Orthorhombic RbSrVO4 from first principles

The starting structure is that of KSrVO4 (P212121), with K replaced by Rb.

VASP relaxed the atoms and the lattice in PBE+U, with PBE PAW potentials (O, V_pv, Rb_sv, Sr_sv), a 520 eV cutoff, Gaussian smearing of 0.05 eV, U = 3.25 eV on V d and 4×3×2 k-points along the computed cell's own vectors. r2SCAN was run once at that geometry, with no U, from the same starting spins. The spins are collinear and spin–orbit coupling is left out, so no moment has an orbital part. An atom's moment is the part within a sphere round it, so the atoms' moments needn't add up to the cell's.

Computing times, on virtual CPUs of a shared Intel Xeon server
Method | k-points | Work | Runs | Total CPU time
PBE+U (VASP) | 4×3×2 | 1 cell of 28 atoms, relaxed | 4 | 4.2 h
r2SCAN (VASP) | 4×3×2 | 1 cell of 28 atoms, fixed geometry | 1 | 1.7 h
A total includes any relaxation, mostly from another method's geometry, and further runs for band edges, spin states, other properties or references, whose cells and meshes can differ.

The PBE+U formation energy is against the pure elements, each relaxed by the same method but with no U on V. It includes the fitted corrections of Wang et al. (2021) that the Materials Project uses: −0.687 eV for each O and −1.700 eV for each V. In a test on known compounds, such values lay typically 0.05 eV per atom from measured enthalpies, and over 0.18 in one case of ten. It doesn't show whether the crystal is stable against other compounds.

The crystal is orthorhombic (P212121). Its 28-atom cell in fractional coordinates:
a, b, c = 5.991, 7.709, 10.175 Å; α, β, γ = 90°, 90°, 90°
O 0.5086 0.9346 0.0745
O 0.2445 0.558 0.1727
O 0.2555 0.442 0.6727
O 0.0845 0.2569 0.0609
O 0.7445 0.942 0.8273
O 0.5845 0.2431 0.9391
O 0.7675 0.5073 0.1669
O 0.2675 0.9927 0.8331
O 0.9914 0.0654 0.5745
O 0.7555 0.058 0.3273
O 0.0086 0.5654 0.9255
O 0.4914 0.4346 0.4255
O 0.2325 0.0073 0.3331
O 0.4155 0.7431 0.5609
O 0.7325 0.4927 0.6669
O 0.9155 0.7569 0.4391
V 0.4795 0.5263 0.583
V 0.0205 0.4737 0.083
V 0.9795 0.9737 0.417
V 0.5205 0.0263 0.917
Rb 0.4854 0.0926 0.5797
Rb 0.5146 0.5926 0.9203
Rb 0.0146 0.9074 0.0797
Rb 0.9854 0.4074 0.4203
Sr 0.9826 0.2508 0.8015
Sr 0.4826 0.2492 0.1985
Sr 0.5174 0.7492 0.3015
Sr 0.0174 0.7508 0.6985

Spin moments in μB, in the same order of atoms:
PBE+U: 0.00 0.00 0.00 0.00 0.00 0.00 0.00 0.00 0.00 0.00 0.00 0.00 0.00 0.00 0.00 0.00 0.00 0.00 0.00 0.00 0.00 0.00 0.00 0.00 0.00 0.00 0.00 0.00
r2SCAN: 0.00 0.00 0.00 0.00 0.00 0.00 0.00 0.00 0.00 0.00 0.00 0.00 0.00 0.00 0.00 0.00 0.00 0.00 0.00 0.00 0.00 0.00 0.00 0.00 0.00 0.00 0.00 0.00

Property | Method and value
Net spin moment of the 28-atom cell | PBE+U gives 0.00 μB, r2SCAN gives 0.01 μB
Formation energy | PBE+U gives −2.771 eV/atom
Volume | PBE+U gives 16.78 Å³ per atom

In PBE+U the state given has no atom with a moment of 0.1 μB or more, and a gap at the computed k-points. Its spins started with sizes of 3 μB on V. The crystal was first relaxed from a start with parallel spins, and two other patterns of signs were then tried at that geometry. Both ended with much the same moments as the first. An order that wasn't tried may lie lower. The relaxation kept the symmetry of the atoms and their starting spins. Any distortions of under 0.02 Å were then averaged out.